Relaxed structures: Mn16Al15As

A second As atom was put on Al sites at different distances from the first, in As-doped MnAl. All runs used one cell of 32 atoms, in which the atoms and the lattice relaxed.

Mn16Al15As (Fm-3m), spin-polarized, relaxed in r2SCAN:
{"group": "Fm-3m", "cell": {"a": 12.133}, "sites": [["Al", "4b", 0, 0, 0.5], ["Al", "8c", 0.25, 0.25, 0.25], ["Al", "24d", 0, 0.25, 0.25], ["Al", "24e", 0, 0, 0.2556], ["As", "4a", 0, 0, 0], ["Mn", "32f", 0.1242, 0.1242, 0.1242], ["Mn", "32f", 0.1254, 0.1254, 0.3746]]}

Mn16Al15As (Fm-3m), spin-polarized, relaxed in PBEsol:
{"group": "Fm-3m", "cell": {"a": 11.632}, "sites": [["Al", "4b", 0, 0, 0.5], ["Al", "8c", 0.25, 0.25, 0.25], ["Al", "24d", 0, 0.25, 0.25], ["Al", "24e", 0, 0, 0.2558], ["As", "4a", 0, 0, 0], ["Mn", "32f", 0.1211, 0.1211, 0.1211], ["Mn", "32f", 0.1252, 0.1252, 0.3748]]}

Mn8Al7As (I4/mmm), close pair, spin-polarized, relaxed in r2SCAN:
{"group": "I4/mmm", "cell": {"a": 8.698, "c": 11.873}, "sites": [["Al", "4e", 0, 0, 0.1266], ["Al", "8g", 0, 0.5, 0.1189], ["Al", "16m", 0.2454, 0.2454, 0.124], ["As", "4e", 0, 0, 0.3592], ["Mn", "8i", 0, 0.2433, 0], ["Mn", "8j", 0, 0.2386, 0.5], ["Mn", "16n", 0, 0.2579, 0.2501]]}

Mn8Al7As (I4/mmm), close pair, spin-polarized, relaxed in PBEsol:
{"group": "I4/mmm", "cell": {"a": 8.235, "c": 11.568}, "sites": [["Al", "4e", 0, 0, 0.121], ["Al", "8g", 0, 0.5, 0.127], ["Al", "16m", 0.2428, 0.2428, 0.127], ["As", "4e", 0, 0, 0.366], ["Mn", "8i", 0, 0.2511, 0], ["Mn", "8j", 0, 0.2356, 0.5], ["Mn", "16n", 0, 0.2435, 0.2557]]}

Mn8Al7As (Cmmm), middle pair, spin-polarized, relaxed in r2SCAN:
{"group": "Cmmm", "cell": {"a": 8.76, "b": 11.734, "c": 4.362}, "sites": [["Al", "2a", 0, 0, 0], ["Al", "4f", 0.25, 0.25, 0.5], ["Al", "4h", 0.2362, 0, 0.5], ["Al", "4i", 0, 0.247, 0], ["As", "2b", 0, 0.5, 0], ["Mn", "4j", 0, 0.1288, 0.5], ["Mn", "4j", 0, 0.3796, 0.5], ["Mn", "8p", 0.2494, 0.376, 0]]}

Mn8Al7As (Cmmm), middle pair, spin-polarized, relaxed in PBEsol:
{"group": "Cmmm", "cell": {"a": 8.238, "b": 11.517, "c": 4.127}, "sites": [["Al", "2a", 0, 0, 0], ["Al", "4f", 0.25, 0.25, 0.5], ["Al", "4h", 0.2375, 0, 0.5], ["Al", "4i", 0, 0.2423, 0], ["As", "2b", 0, 0.5, 0], ["Mn", "4j", 0, 0.1256, 0.5], ["Mn", "4j", 0, 0.3816, 0.5], ["Mn", "8p", 0.2398, 0.3793, 0]]}

Mn8Al7As (Fd-3m), far pair, spin-polarized, relaxed in r2SCAN:
{"group": "Fd-3m", "origin": 2, "cell": {"a": 12.165}, "sites": [["Al", "8b", 0.125, 0.125, 0.625], ["Al", "48f", 0.1194, 0.375, 0.875], ["As", "8a", 0.125, 0.125, 0.125], ["Mn", "16c", 0, 0, 0], ["Mn", "16d", 0, 0, 0.5], ["Mn", "32e", 0.0013, 0.0013, 0.2487]]}

Mn8Al7As (Fd-3m), far pair, spin-polarized, relaxed in PBEsol:
{"group": "Fd-3m", "origin": 2, "cell": {"a": 11.614}, "sites": [["Al", "8b", 0.125, 0.125, 0.625], ["Al", "48f", 0.1174, 0.375, 0.875], ["As", "8a", 0.125, 0.125, 0.125], ["Mn", "16c", 0, 0, 0], ["Mn", "16d", 0, 0, 0.5], ["Mn", "32e", 0.0054, 0.0054, 0.2446]]}
